Relaxed structures: Hf2TiRh3

Films of Hf2TiRh3 were cut with (110) or (101) faces. Each has the bulk's composition, and bare surfaces. Indices refer to the conventional cell of the ordered crystal (P4/mmm). On the cubic axes of the simpler crystal in which Ti and Hf aren't told apart, (110) is of the type {110} and (101) is of the type {310}. The in-plane lattice was held at the bulk's, and all atoms relaxed.

Hf2TiRh3 (P4/mmm), relaxed in PBEsol:
{"group": "P4/mmm", "cell": {"a": 3.064, "c": 10.24}, "sites": [["Hf", "2g", 0, 0, 0.3264], ["Rh", "1d", 0.5, 0.5, 0.5], ["Rh", "2h", 0.5, 0.5, 0.1478], ["Ti", "1a", 0, 0, 0]]}

The (110) surface of Hf2TiRh3 (P4/mmm), 8.7 Å film, relaxed in r2SCAN:
24
Lattice="10.2858 0 0 0 4.3647 0 0 0 19.505" pbc="T T F"
Hf 3.404 2.182 6.303
Hf 6.882 2.182 6.303
Ti 0 2.182 6.434
Rh 5.143 0 6.617
Rh 1.602 0 6.685
Rh 8.684 0 6.685
Ti 0 0 8.639
Hf 3.375 0 8.618
Hf 6.91 0 8.618
Rh 5.143 2.182 8.628
Rh 1.557 2.182 8.666
Rh 8.729 2.182 8.666
Rh 1.557 0 10.839
Rh 8.729 0 10.839
Rh 5.143 0 10.877
Ti 0 2.182 10.866
Hf 3.375 2.182 10.887
Hf 6.91 2.182 10.887
Rh 1.602 2.182 12.82
Rh 8.684 2.182 12.82
Rh 5.143 2.182 12.888
Ti 0 0 13.071
Hf 3.404 0 13.202
Hf 6.882 0 13.202

The (110) surface of Hf2TiRh3 (P4/mmm), 8.7 Å film, relaxed in PBEsol:
24
Lattice="10.2244 0 0 0 4.3365 0 0 0 19.505" pbc="T T F"
Hf 3.376 2.168 6.344
Hf 6.849 2.168 6.344
Ti 0 2.168 6.462
Rh 5.112 0 6.63
Rh 1.586 0 6.695
Rh 8.639 0 6.695
Hf 3.354 0 8.633
Hf 6.871 0 8.633
Rh 5.112 2.168 8.623
Ti 0 0 8.653
Rh 1.543 2.168 8.667
Rh 8.681 2.168 8.667
Rh 1.543 0 10.838
Rh 8.681 0 10.838
Rh 5.112 0 10.882
Ti 0 2.168 10.852
Hf 3.354 2.168 10.872
Hf 6.871 2.168 10.872
Rh 1.586 2.168 12.81
Rh 8.639 2.168 12.81
Rh 5.112 2.168 12.875
Ti 0 0 13.043
Hf 3.376 0 13.161
Hf 6.849 0 13.161

The (101) surface of Hf2TiRh3 (P4/mmm), 8.8 Å film, relaxed in r2SCAN:
18
Lattice="10.7388 0 0 0 3.0863 0 0 0 20.9387" pbc="T T F"
Hf 6.634 0 6.597
Rh 0.898 1.543 6.737
Ti 9.874 0 7.544
Rh 4.79 1.543 7.677
Hf 2.515 0 8.207
Rh 7.809 1.543 8.514
Rh 0.141 1.543 9.41
Hf 5.723 0 9.667
Ti 8.961 0 10.469
Rh 3.591 1.543 10.469
Hf 1.459 0 11.272
Rh 7.041 1.543 11.529
Rh 10.112 1.543 12.425
Hf 4.667 0 12.732
Rh 2.393 1.543 13.261
Ti 8.047 0 13.395
Rh 6.285 1.543 14.202
Hf 0.548 0 14.341

The (101) surface of Hf2TiRh3 (P4/mmm), 8.8 Å film, relaxed in PBEsol:
18
Lattice="10.6743 0 0 0 3.0664 0 0 0 20.9387" pbc="T T F"
Hf 6.612 0 6.632
Rh 0.898 1.533 6.77
Ti 9.801 0 7.561
Rh 4.749 1.533 7.682
Hf 2.501 0 8.236
Rh 7.777 1.533 8.543
Rh 0.152 1.533 9.411
Hf 5.694 0 9.666
Ti 8.907 0 10.469
Rh 3.57 1.533 10.469
Hf 1.445 0 11.273
Rh 6.987 1.533 11.528
Rh 10.037 1.533 12.396
Hf 4.639 0 12.702
Rh 2.39 1.533 13.256
Ti 8.013 0 13.378
Rh 6.241 1.533 14.168
Hf 0.527 0 14.306
